Relaxed structures: BaSiO3

The amount of Ge in BaSiO3 was varied, by putting it in place of one Si atom in cells of 40 and 20 atoms. In each cell the atoms and the lattice relaxed.

Ge substituting for Si in BaSiO3 (P212121), 12.5% Ge, relaxed in HSE06:
40
Lattice="4.5849 5.6426 0.0099 4.5888 -5.6459 -0.0026 4.5769 -0.0155 -12.5978" pbc="T T T"
O 10.633 -1.585 -12.068
O 6.091 -1.652 -11.934
Si 7.659 3.923 -11.684
Si 7.726 -1.747 -11.616
O 7.951 2.371 -11.411
O 8.025 -3.293 -11.335
Ba 5.646 1.024 -10.773
Ba 10.216 1.054 -10.81
O 8.061 -0.693 -10.461
O 7.978 4.95 -10.501
O 5.759 2.14 -8.391
O 10.31 2.116 -8.401
Ba 8.127 -1.791 -8.091
Ba 8.12 3.838 -8.122
O 5.761 -0.452 -7.505
O 10.374 -0.466 -7.469
Si 6.052 1.096 -7.216
Si 10.638 1.095 -7.216
O 7.663 -4.384 -6.842
O 7.663 1.207 -6.818
O 5.365 1.548 -5.768
O 9.959 1.532 -5.761
Si 3.752 1.696 -5.385
Si 8.348 1.692 -5.382
O 8.082 3.257 -5.165
O 8.069 -2.395 -5.107
Ba 5.849 4.562 -4.587
Ba 5.817 -1.052 -4.518
O 3.436 0.667 -4.202
O 8.029 0.699 -4.17
O 5.788 3.459 -2.203
O 5.681 -2.093 -2.124
Ba 3.344 1.829 -1.828
Ba 7.926 1.751 -1.774
O 5.629 0.464 -1.139
O 1.15 0.582 -1.111
Si 5.366 -1.101 -0.909
Ge 5.474 4.539 -0.911
O 8.316 -1.254 -0.558
O 3.754 -1.291 -0.508

Ge substituting for Si in BaSiO3 (P212121), 25% Ge, relaxed in HSE06:
20
Lattice="4.5927 -0.0045 0.0063 -0.0055 5.6611 0.0108 0.0172 0.0242 12.6478" pbc="T T T"
O 1.475 4.025 0.671
Si 3.111 3.933 0.989
O 3.424 2.396 1.301
Ba 1.067 1.074 1.823
O 3.448 5 2.132
O 1.172 2.153 4.229
Ba 3.56 3.86 4.49
O 1.201 5.218 5.132
Si 1.484 1.11 5.398
O 3.095 1.245 5.794
O 0.798 1.548 6.852
Si 3.778 1.711 7.236
O 3.513 3.275 7.472
Ba 1.269 4.597 8.027
O 3.454 0.709 8.441
O 1.17 3.532 10.421
Ba 3.353 1.834 10.818
O 1.11 0.619 11.559
Ge 0.857 4.587 11.739
O 3.705 4.382 12.126

Ge substituting for Si in BaSiO3 (P212121), 25% Ge, relaxed in PBEsol:
20
Lattice="4.5601 -0.0038 0.0067 -0.0046 5.6034 0.0078 0.0185 0.0175 12.5439" pbc="T T T"
O 1.415 3.966 0.696
Si 3.073 3.888 0.982
O 3.397 2.336 1.257
Ba 1.057 1.05 1.802
O 3.411 4.957 2.136
O 1.182 2.156 4.174
Ba 3.535 3.823 4.47
O 1.194 5.143 5.09
Si 1.494 1.103 5.345
O 3.125 1.214 5.716
O 0.845 1.557 6.825
Si 3.771 1.695 7.186
O 3.486 3.267 7.407
Ba 1.259 4.556 7.958
O 3.448 0.677 8.39
O 1.144 3.454 10.314
Ba 3.335 1.806 10.747
O 1.103 0.63 11.466
Ge 0.839 4.531 11.63
O 3.627 4.36 11.995

Ge substituting for Si in BaSiO3 (P212121), 25% Ge, relaxed in r2SCAN:
20
Lattice="4.6008 -0.0045 0.0077 -0.0056 5.6494 0.0096 0.0212 0.0215 12.5646" pbc="T T T"
O 1.453 4.003 0.678
Si 3.096 3.945 0.987
O 3.432 2.419 1.329
Ba 1.07 1.079 1.819
O 3.426 5.039 2.108
O 1.206 2.195 4.211
Ba 3.567 3.859 4.449
O 1.203 5.227 5.058
Si 1.511 1.122 5.356
O 3.128 1.222 5.746
O 0.828 1.549 6.817
Si 3.808 1.682 7.194
O 3.52 3.24 7.451
Ba 1.271 4.571 7.97
O 3.491 0.656 8.382
O 1.152 3.487 10.354
Ba 3.363 1.818 10.745
O 1.112 0.607 11.472
Ge 0.841 4.564 11.657
O 3.688 4.382 12.034
